Relaxed structures: BaSrRuO4

In BaSrRuO4, a fraction x of the Ru atoms was replaced by Mo. Every composition used one cell of 14 atoms with 2 of these sites, and the atoms and the lattice relaxed.

BaSrRuO4 (I4mm), relaxed in LDA (VASP):
{"group": "I4mm", "cell": {"a": 3.86, "c": 12.954}, "sites": [["Ba", "2a", 0, 0, 0.3508], ["O", "2a", 0, 0, 0.1562], ["O", "2a", 0, 0, 0.8393], ["O", "4b", 0, 0.5, 0.0048], ["Ru", "2a", 0, 0, 0.0004], ["Sr", "2a", 0, 0, 0.6436]]}

Ba2Sr2MoRuO8 (Amm2), relaxed in LDA (VASP):
{"group": "Amm2", "cell": {"a": 5.491, "b": 5.494, "c": 13.013}, "sites": [["Ba", "2a", 0, 0, 0.6481], ["Ba", "2b", 0.5, 0, 0.1501], ["Mo", "2a", 0, 0, 0.9976], ["O", "2a", 0, 0, 0.1556], ["O", "2a", 0, 0, 0.8443], ["O", "2b", 0.5, 0, 0.3424], ["O", "2b", 0.5, 0, 0.666], ["O", "8f", 0.2452, 0.2459, 0.9961], ["Ru", "2b", 0.5, 0, 0.5], ["Sr", "2a", 0, 0, 0.3569], ["Sr", "2b", 0.5, 0, 0.8547]]}

BaSrMoO4 (I4mm), relaxed in LDA (VASP):
{"group": "I4mm", "cell": {"a": 3.905, "c": 13.073}, "sites": [["Ba", "2a", 0, 0, 0.3503], ["Mo", "2a", 0, 0, 0.0014], ["O", "2a", 0, 0, 0.1572], ["O", "2a", 0, 0, 0.8386], ["O", "4b", 0, 0.5, 0.0034], ["Sr", "2a", 0, 0, 0.6457]]}
